Relaxed structures: Ti2Nb3Ru5

Shear strain was applied to Ti2Nb3Ru5 between [001] and [110]. The strain is the decrease of the right angle between them, in hundredths of a radian. Only the atoms relaxed in the strained cells.

Ti2Nb3Ru5 (P4/mmm), relaxed in PBEsol:
{"group": "P4/mmm", "cell": {"a": 3.053, "c": 15.996}, "sites": [["Nb", "1b", 0, 0, 0.5], ["Nb", "2g", 0, 0, 0.1039], ["Ru", "1c", 0.5, 0.5, 0], ["Ru", "2h", 0.5, 0.5, 0.2084], ["Ru", "2h", 0.5, 0.5, 0.3956], ["Ti", "2g", 0, 0, 0.3022]]}

Ti2Nb3Ru5 (P4/mmm), relaxed in HSE06:
{"group": "P4/mmm", "cell": {"a": 3.068, "c": 15.907}, "sites": [["Nb", "1b", 0, 0, 0.5], ["Nb", "2g", 0, 0, 0.1033], ["Ru", "1c", 0.5, 0.5, 0], ["Ru", "2h", 0.5, 0.5, 0.2073], ["Ru", "2h", 0.5, 0.5, 0.395], ["Ti", "2g", 0, 0, 0.3017]]}

Ti2Nb3Ru5 (P4/mmm), relaxed in HISS:
{"group": "P4/mmm", "cell": {"a": 3.083, "c": 15.664}, "sites": [["Nb", "1b", 0, 0, 0.5], ["Nb", "2g", 0, 0, 0.1035], ["Ru", "1c", 0.5, 0.5, 0], ["Ru", "2h", 0.5, 0.5, 0.2055], ["Ru", "2h", 0.5, 0.5, 0.3961], ["Ti", "2g", 0, 0, 0.3018]]}

Ti2Nb3Ru5 (P4/mmm), +1.5% shear strain between [001] and [110], relaxed in r2SCAN:
{"group": "C2/m", "cell": {"a": 4.356, "b": 4.356, "c": 16.018, "beta": 90.86}, "sites": [["Nb", "2c", 0, 0, 0.5], ["Nb", "4i", 0.0014, 0, 0.8962], ["Ru", "2b", 0, 0.5, 0], ["Ru", "4i", 0, 0.5, 0.6041], ["Ru", "4i", 0.0019, 0.5, 0.7922], ["Ti", "4i", 0.0008, 0, 0.6978]]}

Ti2Nb3Ru5 (P4/mmm), +1.5% shear strain between [001] and [110], relaxed in PBEsol:
{"group": "C2/m", "cell": {"a": 4.318, "b": 4.318, "c": 15.995, "beta": 90.86}, "sites": [["Nb", "2c", 0, 0, 0.5], ["Nb", "4i", 0.0012, 0, 0.896], ["Ru", "2b", 0, 0.5, 0], ["Ru", "4i", 0.0002, 0.5, 0.6044], ["Ru", "4i", 0.0015, 0.5, 0.7916], ["Ti", "4i", 0.0008, 0, 0.6978]]}

Ti2Nb3Ru5 (P4/mmm), +1.5% shear strain between [001] and [110], relaxed in HSE06:
{"group": "C2/m", "cell": {"a": 4.339, "b": 4.339, "c": 15.909, "beta": 90.86}, "sites": [["Nb", "2c", 0, 0, 0.5], ["Nb", "4i", 0.0024, 0, 0.8967], ["Ru", "2b", 0, 0.5, 0], ["Ru", "4i", 0.0001, 0.5, 0.6048], ["Ru", "4i", 0.0033, 0.5, 0.7926], ["Ti", "4i", 0.0014, 0, 0.6982]]}

Ti2Nb3Ru5 (P4/mmm), +1.5% shear strain between [001] and [110], relaxed in HISS:
{"group": "C2/m", "cell": {"a": 4.361, "b": 4.361, "c": 15.658, "beta": 90.86}, "sites": [["Nb", "2c", 0, 0, 0.5], ["Nb", "4i", 0.0007, 0, 0.8965], ["Ru", "2b", 0, 0.5, 0], ["Ru", "4i", 0.0007, 0.5, 0.3961], ["Ru", "4i", 0.0011, 0.5, 0.7945], ["Ti", "4i", 0.0004, 0, 0.6982]]}

Ti2Nb3Ru5 (P4/mmm), +3% shear strain between [001] and [110], relaxed in r2SCAN:
{"group": "C2/m", "cell": {"a": 4.357, "b": 4.356, "c": 16.02, "beta": 91.72}, "sites": [["Nb", "2c", 0, 0, 0.5], ["Nb", "4i", 0.0027, 0, 0.8963], ["Ru", "2b", 0, 0.5, 0], ["Ru", "4i", 0, 0.5, 0.6041], ["Ru", "4i", 0.0036, 0.5, 0.7921], ["Ti", "4i", 0.0016, 0, 0.6978]]}

Ti2Nb3Ru5 (P4/mmm), +3% shear strain between [001] and [110], relaxed in PBEsol:
{"group": "C2/m", "cell": {"a": 4.318, "b": 4.318, "c": 15.996, "beta": 91.72}, "sites": [["Nb", "2c", 0, 0, 0.5], ["Nb", "4i", 0.0022, 0, 0.896], ["Ru", "2b", 0, 0.5, 0], ["Ru", "4i", 0.0004, 0.5, 0.6044], ["Ru", "4i", 0.0028, 0.5, 0.7916], ["Ti", "4i", 0.0014, 0, 0.6978]]}

Ti2Nb3Ru5 (P4/mmm), +3% shear strain between [001] and [110], relaxed in HSE06:
{"group": "C2/m", "cell": {"a": 4.339, "b": 4.339, "c": 15.91, "beta": 91.72}, "sites": [["Nb", "2c", 0, 0, 0.5], ["Nb", "4i", 0.0043, 0, 0.8967], ["Ru", "2b", 0, 0.5, 0], ["Ru", "4i", 0.0001, 0.5, 0.6045], ["Ru", "4i", 0.0063, 0.5, 0.7923], ["Ti", "4i", 0.0027, 0, 0.6981]]}

Ti2Nb3Ru5 (P4/mmm), +3% shear strain between [001] and [110], relaxed in HISS:
{"group": "C2/m", "cell": {"a": 4.362, "b": 4.361, "c": 15.659, "beta": 91.72}, "sites": [["Nb", "2c", 0, 0, 0.5], ["Nb", "4i", 0.0014, 0, 0.8965], ["Ru", "2b", 0, 0.5, 0], ["Ru", "4i", 0.0012, 0.5, 0.3961], ["Ru", "4i", 0.0022, 0.5, 0.7944], ["Ti", "4i", 0.0007, 0, 0.6982]]}

Ti2Nb3Ru5 (P4/mmm), +4.5% shear strain between [001] and [110], relaxed in r2SCAN:
{"group": "C2/m", "cell": {"a": 4.357, "b": 4.356, "c": 16.022, "beta": 92.58}, "sites": [["Nb", "2c", 0, 0, 0.5], ["Nb", "4i", 0.0037, 0, 0.8963], ["Ru", "2b", 0, 0.5, 0], ["Ru", "4i", 0, 0.5, 0.604], ["Ru", "4i", 0.0051, 0.5, 0.7921], ["Ti", "4i", 0.0022, 0, 0.6978]]}

Ti2Nb3Ru5 (P4/mmm), +4.5% shear strain between [001] and [110], relaxed in PBEsol:
{"group": "C2/m", "cell": {"a": 4.319, "b": 4.318, "c": 15.999, "beta": 92.58}, "sites": [["Nb", "2c", 0, 0, 0.5], ["Nb", "4i", 0.003, 0, 0.896], ["Ru", "2b", 0, 0.5, 0], ["Ru", "4i", 0.0005, 0.5, 0.6043], ["Ru", "4i", 0.0038, 0.5, 0.7916], ["Ti", "4i", 0.0019, 0, 0.6978]]}

Ti2Nb3Ru5 (P4/mmm), +4.5% shear strain between [001] and [110], relaxed in HSE06:
{"group": "C2/m", "cell": {"a": 4.34, "b": 4.339, "c": 15.912, "beta": 92.58}, "sites": [["Nb", "2c", 0, 0, 0.5], ["Nb", "4i", 0.0055, 0, 0.8967], ["Ru", "2b", 0, 0.5, 0], ["Ru", "4i", 0.0001, 0.5, 0.3958], ["Ru", "4i", 0.0085, 0.5, 0.7919], ["Ti", "4i", 0.0036, 0, 0.698]]}

Ti2Nb3Ru5 (P4/mmm), +4.5% shear strain between [001] and [110], relaxed in HISS:
{"group": "C2/m", "cell": {"a": 4.362, "b": 4.361, "c": 15.662, "beta": 92.58}, "sites": [["Nb", "2c", 0, 0, 0.5], ["Nb", "4i", 0.0023, 0, 0.8966], ["Ru", "2b", 0, 0.5, 0], ["Ru", "4i", 0.0015, 0.5, 0.3961], ["Ru", "4i", 0.0034, 0.5, 0.7942], ["Ti", "4i", 0.0012, 0, 0.6982]]}
